Relaxed structures: AgInSn

In AgInSn, one In atom in 8 was replaced by Ga or Cd. All runs used one cell of 24 atoms, in which the atoms and the lattice relaxed.

Ga substituting for In in AgInSn (F-43m), 1 in 8, relaxed in r2SCAN (VASP):
{"group": "F-43m", "cell": {"a": 13.283}, "sites": [["Ag", "16e", 0.1252, 0.1252, 0.1252], ["Ag", "16e", 0.1281, 0.1281, 0.6281], ["Ga", "4d", 0.25, 0.25, 0.75], ["In", "4c", 0.25, 0.25, 0.25], ["In", "24f", 0, 0, 0.2511], ["Sn", "4a", 0, 0, 0], ["Sn", "4b", 0, 0, 0.5], ["Sn", "24g", 0.001, 0.25, 0.75]]}

Ga substituting for In in AgInSn (F-43m), 1 in 8, relaxed in PBEsol (VASP):
{"group": "F-43m", "cell": {"a": 13.176}, "sites": [["Ag", "16e", 0.1252, 0.1252, 0.1252], ["Ag", "16e", 0.128, 0.128, 0.628], ["Ga", "4d", 0.25, 0.25, 0.75], ["In", "4c", 0.25, 0.25, 0.25], ["In", "24f", 0, 0, 0.2511], ["Sn", "4a", 0, 0, 0], ["Sn", "4b", 0, 0, 0.5], ["Sn", "24g", 0.0012, 0.25, 0.75]]}

Ga substituting for In in AgInSn (F-43m), 1 in 8, relaxed in MS-PBEl (VASP):
{"group": "F-43m", "cell": {"a": 13.246}, "sites": [["Ag", "16e", 0.1253, 0.1253, 0.1253], ["Ag", "16e", 0.1278, 0.1278, 0.6278], ["Ga", "4d", 0.25, 0.25, 0.75], ["In", "4c", 0.25, 0.25, 0.25], ["In", "24f", 0, 0, 0.251], ["Sn", "4a", 0, 0, 0], ["Sn", "4b", 0, 0, 0.5], ["Sn", "24g", 0.0015, 0.25, 0.75]]}

Cd substituting for In in AgInSn (F-43m), 1 in 8, relaxed in r2SCAN (VASP):
{"group": "F-43m", "cell": {"a": 13.309}, "sites": [["Ag", "16e", 0.1248, 0.1248, 0.6248], ["Ag", "16e", 0.1254, 0.1254, 0.1254], ["Cd", "4d", 0.25, 0.25, 0.75], ["In", "4c", 0.25, 0.25, 0.25], ["In", "24f", 0, 0, 0.2498], ["Sn", "4a", 0, 0, 0], ["Sn", "4b", 0, 0, 0.5], ["Sn", "24g", 0.0022, 0.25, 0.75]]}

Cd substituting for In in AgInSn (F-43m), 1 in 8, relaxed in PBEsol (VASP):
{"group": "F-43m", "cell": {"a": 13.2}, "sites": [["Ag", "16e", 0.1247, 0.1247, 0.6247], ["Ag", "16e", 0.1254, 0.1254, 0.1254], ["Cd", "4d", 0.25, 0.25, 0.75], ["In", "4c", 0.25, 0.25, 0.25], ["In", "24f", 0, 0, 0.2497], ["Sn", "4a", 0, 0, 0], ["Sn", "4b", 0, 0, 0.5], ["Sn", "24g", 0.0025, 0.25, 0.75]]}

Cd substituting for In in AgInSn (F-43m), 1 in 8, relaxed in MS-PBEl (VASP):
{"group": "F-43m", "cell": {"a": 13.277}, "sites": [["Ag", "16e", 0.1244, 0.1244, 0.6244], ["Ag", "16e", 0.1255, 0.1255, 0.1255], ["Cd", "4d", 0.25, 0.25, 0.75], ["In", "4c", 0.25, 0.25, 0.25], ["In", "24f", 0, 0, 0.2495], ["Sn", "4a", 0, 0, 0], ["Sn", "4b", 0, 0, 0.5], ["Sn", "24g", 0.0034, 0.25, 0.75]]}
